TiAsCl (P3m1)

TiAsCl was derived from ZrAsCl (P3m1; itself made from HfS2 by substitution) by replacing Zr by Ti.

Method
We optimised the atoms and lattice with plane-wave PBE+D3(BJ) in VASP, keeping the symmetry. We then ran the hybrid HSE06 (PySCF) and SCAN (GPAW) on the result. For comparison we relaxed it with the machine-learned potential PET-MAD-S 1.6+D3(BJ).

Computing times, on virtual CPUs of a shared server
Method | k-points | One run
PBE+D3(BJ) (VASP) | 9×9×5 | not given
SCAN (GPAW) | 9×9×5 | 49 s on 2 CPUs
HSE06 (PySCF) | 5×5×3 | not given
PET-MAD-S 1.6+D3(BJ) | n/a | under 1 s on 1 CPU
One run is the wall time to compute the 3-atom cell from scratch, at fixed geometry with those k-points, plus any analysis of its bands, orbitals and charges, which differs between methods.

Structure
The crystal is trigonal (P3m1). Its primitive cell in extended XYZ format, in Å:
3
Lattice="3.4567 0 0 -1.7283 2.9936 0 0 0 5.9148" pbc="T T T"
Cl 1.728 0.998 1.547
As 0 0 4.409
Ti 0 1.996 5.873

Ti has 3 As at 2.48 and 3 Cl at 2.55 Å.

Properties
Band gap (eV): PBE+D3(BJ) gives 0.50, HSE06 gives 1.18, SCAN gives 0.66
Formation energy (eV/atom): PBE+D3(BJ) gives −0.913, PET-MAD-S 1.6+D3(BJ) gives −1.126
Volume per atom (Å³): PBE+D3(BJ) gives 20.40, PET-MAD-S 1.6+D3(BJ) gives 20.60
Bulk modulus (GPa): PBE+D3(BJ) gives 35, PET-MAD-S 1.6+D3(BJ) gives 40
Harmonic-mean hole mass (m_e): PBE+D3(BJ) gives 1.65, SCAN gives 2.07
Shear modulus (GPa): PBE+D3(BJ) gives 24, PET-MAD-S 1.6+D3(BJ) gives 28
Highest TO phonon at Γ (cm⁻¹): PBE+D3(BJ) gives 320, PET-MAD-S 1.6+D3(BJ) gives 339

In PBE+D3(BJ) the gap is indirect; the valence edge is mainly Ti d and As p; the conduction edge is mainly Ti d and As p.

Stability
At 0 K, PBE+D3(BJ) finds no imaginary vibration at the zone centre.